Relaxed structures: BaRuZnP

The outermost plane of Ru on both faces of a (100) film of BaRuZnP was replaced by Fe, Ni or Os. The film has 16 atoms in its cell. They relaxed, at the in-plane lattice that an earlier step gave it.

A (100) film of BaRuZnP, about 8 Å thick (on the ordered crystal's own axes), relaxed in PBEsol:
16
Lattice="3.9657 0 0 0 11.7302 0 0 0 18.9489" pbc="T T F"
Ba 1.983 2.779 6.272
P 1.983 11.213 6.294
Ru 0 0.516 6.609
Ba 0 9.158 7.791
Ru 1.983 0.223 8.525
P 0 1.401 8.744
Zn 1.983 5.53 8.746
Zn 0 3.992 8.779
Zn 0 6.2 10.203
Zn 1.983 7.738 10.17
P 1.983 10.329 10.205
Ru 0 11.507 10.424
Ba 1.983 2.572 11.158
Ru 1.983 11.214 12.34
P 0 0.517 12.655
Ba 0 8.951 12.677

A (100) film of BaRuZnP, about 8 Å thick (on the ordered crystal's own axes), with Fe for the outermost Ru, spin-polarized, relaxed in PBEsol:
16
Lattice="3.9657 0 0 0 11.7302 0 0 0 19.4066" pbc="T T F"
Ba 1.983 2.657 6.543
P 1.983 11.181 6.562
Fe 0 0.321 6.965
Ba 0 9.101 8.124
Ru 1.983 0.19 8.749
Zn 0 4.066 8.848
P 0 1.367 8.909
Zn 1.983 5.587 8.934
Zn 0 6.143 10.473
P 1.983 10.363 10.497
Zn 1.983 7.665 10.558
Ru 0 11.54 10.658
Ba 1.983 2.629 11.283
Fe 1.983 11.409 12.441
P 0 0.549 12.844
Ba 0 9.074 12.863

A (100) film of BaRuZnP, about 8 Å thick (on the ordered crystal's own axes), with Ni for the outermost Ru, relaxed in PBEsol:
16
Lattice="3.9657 0 0 0 11.7302 0 0 0 19.4066" pbc="T T F"
Ba 1.983 2.67 6.6
P 1.983 11.144 6.6
Ni 0 0.261 7.046
Ba 0 9.043 8.049
Ru 1.983 0.209 8.767
Zn 0 4.071 8.833
Zn 1.983 5.616 8.928
P 0 1.425 8.969
P 1.983 10.305 10.438
Zn 0 6.114 10.478
Zn 1.983 7.659 10.574
Ru 0 11.521 10.639
Ba 1.983 2.687 11.357
Ni 1.983 11.469 12.361
P 0 0.587 12.807
Ba 0 9.06 12.807

A (100) film of BaRuZnP, about 8 Å thick (on the ordered crystal's own axes), with Os for the outermost Ru, relaxed in PBEsol:
16
Lattice="3.9657 0 0 0 11.7302 0 0 0 19.4066" pbc="T T F"
Ba 1.983 2.814 6.46
P 1.983 11.213 6.474
Os 0 0.505 6.831
Ba 0 9.163 8.038
Ru 1.983 0.214 8.747
P 0 1.393 8.969
Zn 0 3.995 9.002
Zn 1.983 5.533 8.969
Zn 0 6.197 10.438
Zn 1.983 7.735 10.405
P 1.983 10.337 10.437
Ru 0 11.516 10.66
Ba 1.983 2.568 11.368
Os 1.983 11.225 12.575
P 0 0.517 12.933
Ba 0 8.916 12.947
